Relaxed structures: PdAu7

The amount of Ag in PdAu7 was varied, by putting it in place of one Au atom (next to 12 Au) in cells of 32 and 8 atoms. In each cell the atoms and the lattice relaxed.

PdAu7 (Fm-3m), relaxed in r2SCAN (our DFT code):
{"group": "Fm-3m", "cell": {"a": 8.19}, "sites": [["Au", "4b", 0, 0, 0.5], ["Au", "24d", 0, 0.25, 0.25], ["Pd", "4a", 0, 0, 0]]}

PdAu7 (Fm-3m), relaxed in WC (Quantum ESPRESSO):
{"group": "Fm-3m", "cell": {"a": 8.128}, "sites": [["Au", "4b", 0, 0, 0.5], ["Au", "24d", 0, 0.25, 0.25], ["Pd", "4a", 0, 0, 0]]}

PdAu7 (Fm-3m), relaxed in OFR2 (VASP):
{"group": "Fm-3m", "cell": {"a": 8.132}, "sites": [["Au", "4b", 0, 0, 0.5], ["Au", "24d", 0, 0.25, 0.25], ["Pd", "4a", 0, 0, 0]]}

PdAu7 (Fm-3m), relaxed in r2SCAN+rVV10+SOC (our DFT code):
{"group": "Fm-3m", "cell": {"a": 8.117}, "sites": [["Au", "4b", 0, 0, 0.5], ["Au", "24d", 0, 0.25, 0.25], ["Pd", "4a", 0, 0, 0]]}

PdAu7 (Fm-3m), relaxed in HSE06 (our DFT code):
{"group": "Fm-3m", "cell": {"a": 8.195}, "sites": [["Au", "4b", 0, 0, 0.5], ["Au", "24d", 0, 0.25, 0.25], ["Pd", "4a", 0, 0, 0]]}

Ag substituting for Au (next to 12 Au) in PdAu7 (Fm-3m), 3.57% Ag, relaxed in r2SCAN (our DFT code):
{"group": "Pm-3m", "cell": {"a": 8.184}, "sites": [["Ag", "1b", 0.5, 0.5, 0.5], ["Au", "3d", 0, 0, 0.5], ["Au", "12i", 0, 0.25, 0.25], ["Au", "12j", 0.2506, 0.2506, 0.5], ["Pd", "1a", 0, 0, 0], ["Pd", "3c", 0, 0.5, 0.5]]}

Ag substituting for Au (next to 12 Au) in PdAu7 (Fm-3m), 3.57% Ag, relaxed in PBEsol (our DFT code):
{"group": "Pm-3m", "cell": {"a": 8.105}, "sites": [["Ag", "1b", 0.5, 0.5, 0.5], ["Au", "3d", 0, 0, 0.5], ["Au", "12i", 0, 0.2501, 0.2501], ["Au", "12j", 0.2505, 0.2505, 0.5], ["Pd", "1a", 0, 0, 0], ["Pd", "3c", 0, 0.5, 0.5]]}

Ag substituting for Au (next to 12 Au) in PdAu7 (Fm-3m), 3.57% Ag, relaxed in OFR2 (VASP):
{"group": "Pm-3m", "cell": {"a": 8.127}, "sites": [["Ag", "1b", 0.5, 0.5, 0.5], ["Au", "3d", 0, 0, 0.5], ["Au", "12i", 0, 0.2501, 0.2501], ["Au", "12j", 0.2506, 0.2506, 0.5], ["Pd", "1a", 0, 0, 0], ["Pd", "3c", 0, 0.5, 0.5]]}

Ag substituting for Au (next to 12 Au) in PdAu7 (Fm-3m), 3.57% Ag, relaxed in r2SCAN+rVV10+SOC (our DFT code):
{"group": "Pm-3m", "cell": {"a": 8.116}, "sites": [["Ag", "1b", 0.5, 0.5, 0.5], ["Au", "3d", 0, 0, 0.5], ["Au", "12i", 0, 0.25, 0.25], ["Au", "12j", 0.2505, 0.2505, 0.5], ["Pd", "1a", 0, 0, 0], ["Pd", "3c", 0, 0.5, 0.5]]}

Ag substituting for Au (next to 12 Au) in PdAu7 (Fm-3m), 3.57% Ag, relaxed in HSE06 (our DFT code):
{"group": "Pm-3m", "cell": {"a": 8.19}, "sites": [["Ag", "1b", 0.5, 0.5, 0.5], ["Au", "3d", 0, 0, 0.5], ["Au", "12i", 0, 0.25, 0.25], ["Au", "12j", 0.2503, 0.2503, 0.5], ["Pd", "1a", 0, 0, 0], ["Pd", "3c", 0, 0.5, 0.5]]}

Ag substituting for Au (next to 12 Au) in PdAu7 (Fm-3m), 14.3% Ag, relaxed in r2SCAN (our DFT code):
{"group": "Fm-3m", "cell": {"a": 8.182}, "sites": [["Ag", "4b", 0, 0, 0.5], ["Au", "24d", 0, 0.25, 0.25], ["Pd", "4a", 0, 0, 0]]}

Ag substituting for Au (next to 12 Au) in PdAu7 (Fm-3m), 14.3% Ag, relaxed in PBEsol (our DFT code):
{"group": "Fm-3m", "cell": {"a": 8.094}, "sites": [["Ag", "4b", 0, 0, 0.5], ["Au", "24d", 0, 0.25, 0.25], ["Pd", "4a", 0, 0, 0]]}

Ag substituting for Au (next to 12 Au) in PdAu7 (Fm-3m), 14.3% Ag, relaxed in WC (Quantum ESPRESSO):
{"group": "Fm-3m", "cell": {"a": 8.116}, "sites": [["Ag", "4b", 0, 0, 0.5], ["Au", "24d", 0, 0.25, 0.25], ["Pd", "4a", 0, 0, 0]]}

Ag substituting for Au (next to 12 Au) in PdAu7 (Fm-3m), 14.3% Ag, relaxed in OFR2 (VASP):
{"group": "Fm-3m", "cell": {"a": 8.121}, "sites": [["Ag", "4b", 0, 0, 0.5], ["Au", "24d", 0, 0.25, 0.25], ["Pd", "4a", 0, 0, 0]]}

Ag substituting for Au (next to 12 Au) in PdAu7 (Fm-3m), 14.3% Ag, relaxed in r2SCAN+rVV10+SOC (our DFT code):
{"group": "Fm-3m", "cell": {"a": 8.111}, "sites": [["Ag", "4b", 0, 0, 0.5], ["Au", "24d", 0, 0.25, 0.25], ["Pd", "4a", 0, 0, 0]]}

Ag substituting for Au (next to 12 Au) in PdAu7 (Fm-3m), 14.3% Ag, relaxed in HSE06 (our DFT code):
{"group": "Fm-3m", "cell": {"a": 8.194}, "sites": [["Ag", "4b", 0, 0, 0.5], ["Au", "24d", 0, 0.25, 0.25], ["Pd", "4a", 0, 0, 0]]}
